Relaxed structures: HfGe4SiN8

Biaxial strain was applied to HfGe4SiN8 in the (10-10) plane. Positive strain is tensile. Indices refer to the conventional cell of the ordered crystal (R3m). On the cubic axes of the simpler crystal in which Si and Ge aren't told apart, (10-10) is of the type {211}. The atoms and the rest of the lattice relaxed, so that the only stress is the imposed one.

HfGe4SiN8 (R3m), relaxed in r2SCAN (VASP):
{"group": "R3m", "cell": {"a": 5.893, "c": 14.322}, "sites": [["Ge", "3a", 0, 0, 0.2489], ["Ge", "9b", 0.0031, 0.5015, 0.3756], ["Hf", "3a", 0, 0, 0.5001], ["N", "3a", 0, 0, 0.1159], ["N", "3a", 0, 0, 0.6388], ["N", "9b", 0.0284, 0.5142, 0.6247], ["N", "9b", 0.1877, 0.3754, 0.4579], ["Si", "3a", 0, 0, 0.8719]]}

HfGe4SiN8 (R3m), relaxed in PBE+rVV10L (VASP):
{"group": "R3m", "cell": {"a": 5.959, "c": 14.471}, "sites": [["Ge", "3a", 0, 0, 0.249], ["Ge", "9b", 0.0026, 0.5013, 0.3755], ["Hf", "3a", 0, 0, 0.5], ["N", "3a", 0, 0, 0.1157], ["N", "3a", 0, 0, 0.6382], ["N", "9b", 0.03, 0.515, 0.6243], ["N", "9b", 0.1874, 0.3749, 0.4587], ["Si", "3a", 0, 0, 0.8718]]}

HfGe4SiN8 (R3m), -1.6% biaxial strain in the (10-10) plane, relaxed in r2SCAN (VASP):
{"group": "Cm", "cell": {"a": 10.041, "b": 5.799, "c": 5.793, "beta": 123.48}, "sites": [["Ge", "2a", 0.1264, 0, 0.3788], ["Ge", "2a", 0.2508, 0.5, 0.2501], ["Ge", "4b", 0.3732, 0.2484, 0.8732], ["Hf", "2a", 0.4999, 0, 0.4936], ["N", "2a", 0.3519, 0, 0.0794], ["N", "2a", 0.361, 0, 0.6351], ["N", "2a", 0.3856, 0.5, 0.1204], ["N", "2a", 0.3899, 0.5, 0.6536], ["N", "4b", 0.1172, 0.2302, 0.1111], ["N", "4b", 0.1374, 0.2201, 0.6483], ["Si", "2a", 0.1288, 0, 0.8739]]}

HfGe4SiN8 (R3m), -1.6% biaxial strain in the (10-10) plane, relaxed in PBEsol (Quantum ESPRESSO):
{"group": "Cm", "cell": {"a": 10.04, "b": 5.799, "c": 5.795, "beta": 123.48}, "sites": [["Ge", "2a", 0.1261, 0, 0.3785], ["Ge", "2a", 0.2508, 0.5, 0.2503], ["Ge", "4b", 0.3734, 0.2485, 0.8735], ["Hf", "2a", 0.4998, 0, 0.4936], ["N", "2a", 0.352, 0, 0.0801], ["N", "2a", 0.361, 0, 0.6348], ["N", "2a", 0.3857, 0.5, 0.1204], ["N", "2a", 0.3905, 0.5, 0.6536], ["N", "4b", 0.1173, 0.2301, 0.1106], ["N", "4b", 0.1372, 0.2206, 0.6482], ["Si", "2a", 0.1282, 0, 0.874]]}

HfGe4SiN8 (R3m), -0.8% biaxial strain in the (10-10) plane, relaxed in r2SCAN (VASP):
{"group": "Cm", "cell": {"a": 10.087, "b": 5.846, "c": 5.827, "beta": 124.2}, "sites": [["Ge", "2a", 0.1262, 0, 0.3787], ["Ge", "2a", 0.2509, 0.5, 0.2495], ["Ge", "4b", 0.3735, 0.2481, 0.8736], ["Hf", "2a", 0.4999, 0, 0.4969], ["N", "2a", 0.3532, 0, 0.081], ["N", "2a", 0.3611, 0, 0.637], ["N", "2a", 0.3848, 0.5, 0.1182], ["N", "2a", 0.3897, 0.5, 0.6534], ["N", "4b", 0.1177, 0.2294, 0.1108], ["N", "4b", 0.1367, 0.2192, 0.6469], ["Si", "2a", 0.1285, 0, 0.8729]]}

HfGe4SiN8 (R3m), -0.8% biaxial strain in the (10-10) plane, relaxed in PBEsol (Quantum ESPRESSO):
{"group": "Cm", "cell": {"a": 10.087, "b": 5.846, "c": 5.828, "beta": 124.2}, "sites": [["Ge", "2a", 0.126, 0, 0.3783], ["Ge", "2a", 0.2509, 0.5, 0.2496], ["Ge", "4b", 0.3736, 0.2483, 0.8739], ["Hf", "2a", 0.4998, 0, 0.4969], ["N", "2a", 0.3533, 0, 0.0816], ["N", "2a", 0.3612, 0, 0.6368], ["N", "2a", 0.3849, 0.5, 0.1181], ["N", "2a", 0.3901, 0.5, 0.6534], ["N", "4b", 0.1179, 0.2293, 0.1104], ["N", "4b", 0.1364, 0.2197, 0.6468], ["Si", "2a", 0.128, 0, 0.8731]]}

HfGe4SiN8 (R3m), +0.8% biaxial strain in the (10-10) plane, relaxed in r2SCAN (VASP):
{"group": "Cm", "cell": {"a": 10.151, "b": 5.941, "c": 5.897, "beta": 125.32}, "sites": [["Ge", "2a", 0.1258, 0, 0.873], ["Ge", "2a", 0.2512, 0.5, 0.2539], ["Ge", "4b", 0.3739, 0.2473, 0.8733], ["Hf", "2a", 0.0001, 0.5, 0.4973], ["N", "2a", 0.3555, 0, 0.627], ["N", "2a", 0.3614, 0, 0.0824], ["N", "2a", 0.3833, 0.5, 0.6529], ["N", "2a", 0.3893, 0.5, 0.1257], ["N", "4b", 0.1186, 0.2281, 0.1268], ["N", "4b", 0.1353, 0.2177, 0.6264], ["Si", "2a", 0.1278, 0, 0.3847]]}

HfGe4SiN8 (R3m), +0.8% biaxial strain in the (10-10) plane, relaxed in PBEsol (Quantum ESPRESSO):
{"group": "Cm", "cell": {"a": 10.15, "b": 5.94, "c": 5.896, "beta": 125.31}, "sites": [["Ge", "2a", 0.1256, 0, 0.8729], ["Ge", "2a", 0.2512, 0.5, 0.2539], ["Ge", "4b", 0.3739, 0.2476, 0.8734], ["Hf", "2a", 0.0001, 0.5, 0.4971], ["N", "2a", 0.3557, 0, 0.6267], ["N", "2a", 0.3616, 0, 0.0828], ["N", "2a", 0.3833, 0.5, 0.653], ["N", "2a", 0.3896, 0.5, 0.1263], ["N", "4b", 0.1188, 0.2279, 0.1276], ["N", "4b", 0.135, 0.2181, 0.6259], ["Si", "2a", 0.1275, 0, 0.3836]]}

HfGe4SiN8 (R3m), +1.6% biaxial strain in the (10-10) plane, relaxed in r2SCAN (VASP):
{"group": "Cm", "cell": {"a": 10.097, "b": 5.988, "c": 5.933, "beta": 125.18}, "sites": [["Ge", "2a", 0.1256, 0, 0.8725], ["Ge", "2a", 0.2514, 0.5, 0.2546], ["Ge", "4b", 0.3741, 0.2469, 0.8734], ["Hf", "2a", 0.0003, 0.5, 0.4949], ["N", "2a", 0.3564, 0, 0.6275], ["N", "2a", 0.3616, 0, 0.0812], ["N", "2a", 0.3826, 0.5, 0.6537], ["N", "2a", 0.3892, 0.5, 0.1259], ["N", "4b", 0.119, 0.2276, 0.1276], ["N", "4b", 0.1347, 0.217, 0.6264], ["Si", "2a", 0.1275, 0, 0.3851]]}

HfGe4SiN8 (R3m), +1.6% biaxial strain in the (10-10) plane, relaxed in PBEsol (Quantum ESPRESSO):
{"group": "Cm", "cell": {"a": 10.095, "b": 5.988, "c": 5.932, "beta": 125.15}, "sites": [["Ge", "2a", 0.1254, 0, 0.8724], ["Ge", "2a", 0.2513, 0.5, 0.2546], ["Ge", "4b", 0.3741, 0.2473, 0.8735], ["Hf", "2a", 0.0003, 0.5, 0.4947], ["N", "2a", 0.3567, 0, 0.6272], ["N", "2a", 0.3618, 0, 0.0816], ["N", "2a", 0.3826, 0.5, 0.6538], ["N", "2a", 0.3894, 0.5, 0.1262], ["N", "4b", 0.1192, 0.2273, 0.1285], ["N", "4b", 0.1343, 0.2174, 0.6258], ["Si", "2a", 0.1273, 0, 0.3839]]}

HfGe4SiN8 (R3m), +1.6% biaxial strain in the (10-10) plane, relaxed in PBE+rVV10L (VASP):
{"group": "Cm", "cell": {"a": 10.208, "b": 6.055, "c": 5.995, "beta": 125.18}, "sites": [["Ge", "2a", 0.1255, 0, 0.8727], ["Ge", "2a", 0.2513, 0.5, 0.2546], ["Ge", "4b", 0.3741, 0.2474, 0.8735], ["Hf", "2a", 0.0003, 0.5, 0.4951], ["N", "2a", 0.3559, 0, 0.6253], ["N", "2a", 0.3624, 0, 0.0832], ["N", "2a", 0.3826, 0.5, 0.6542], ["N", "2a", 0.3904, 0.5, 0.1268], ["N", "4b", 0.1192, 0.2263, 0.129], ["N", "4b", 0.1337, 0.2174, 0.6239], ["Si", "2a", 0.1276, 0, 0.3854]]}

HfGe4SiN8 (R3m), +1.6% biaxial strain in the (10-10) plane, other dimensions held, relaxed in r2SCAN (VASP):
{"group": "Cm", "cell": {"a": 10.208, "b": 5.988, "c": 5.924, "beta": 125.05}, "sites": [["Ge", "2a", 0.2487, 0, 0.7456], ["Ge", "2a", 0.3741, 0.5, 0.127], ["Ge", "4b", 0.1263, 0.2528, 0.1268], ["Hf", "2a", 0.4995, 0, 0.5035], ["N", "2a", 0.1105, 0, 0.874], ["N", "2a", 0.1165, 0, 0.3464], ["N", "2a", 0.1389, 0.5, 0.9178], ["N", "2a", 0.1445, 0.5, 0.3739], ["N", "4b", 0.3645, 0.2823, 0.3732], ["N", "4b", 0.382, 0.2721, 0.8735], ["Si", "2a", 0.3719, 0.5, 0.6146]]}

HfGe4SiN8 (R3m), +1.6% biaxial strain in the (10-10) plane, other dimensions held, relaxed in PBEsol (Quantum ESPRESSO):
{"group": "Cm", "cell": {"a": 10.208, "b": 5.988, "c": 5.924, "beta": 125.05}, "sites": [["Ge", "2a", 0.2488, 0, 0.7457], ["Ge", "2a", 0.3743, 0.5, 0.127], ["Ge", "4b", 0.1262, 0.2525, 0.1267], ["Hf", "2a", 0.4995, 0, 0.5037], ["N", "2a", 0.1102, 0, 0.8733], ["N", "2a", 0.1165, 0, 0.3463], ["N", "2a", 0.1388, 0.5, 0.9175], ["N", "2a", 0.1443, 0.5, 0.3743], ["N", "4b", 0.3648, 0.2819, 0.3738], ["N", "4b", 0.3817, 0.2724, 0.8727], ["Si", "2a", 0.3722, 0.5, 0.6158]]}
